Relaxed structures: TiO2

Superlattices of TiO2 and HfO2 were built with (001) interfaces. Each has n planes of Ti and then n of Hf, and n was varied. Each stands free: its atoms and lattice relaxed, so the two kinds of layer share one in-plane lattice. The two pure crystals are given unstrained, in the same structure.

HfTiO4 (I-4m2), 1 + 1 superlattice, relaxed in PBEsol:
{"group": "I-4m2", "cell": {"a": 3.88, "c": 10.06}, "sites": [["Hf", "2a", 0, 0, 0], ["O", "4e", 0, 0, 0.2132], ["O", "4f", 0, 0.5, 0.5546], ["Ti", "2d", 0, 0.5, 0.75]]}

HfTiO4 (Pmma), 2 + 2 superlattice, relaxed in PBEsol:
{"group": "Pmma", "cell": {"a": 3.888, "b": 3.873, "c": 10.055}, "sites": [["Hf", "2e", 0.25, 0, 0.3643], ["O", "2e", 0.25, 0, 0.1509], ["O", "2e", 0.25, 0, 0.5786], ["O", "2f", 0.25, 0.5, 0.3096], ["O", "2f", 0.25, 0.5, 0.9204], ["Ti", "2f", 0.25, 0.5, 0.1128]]}
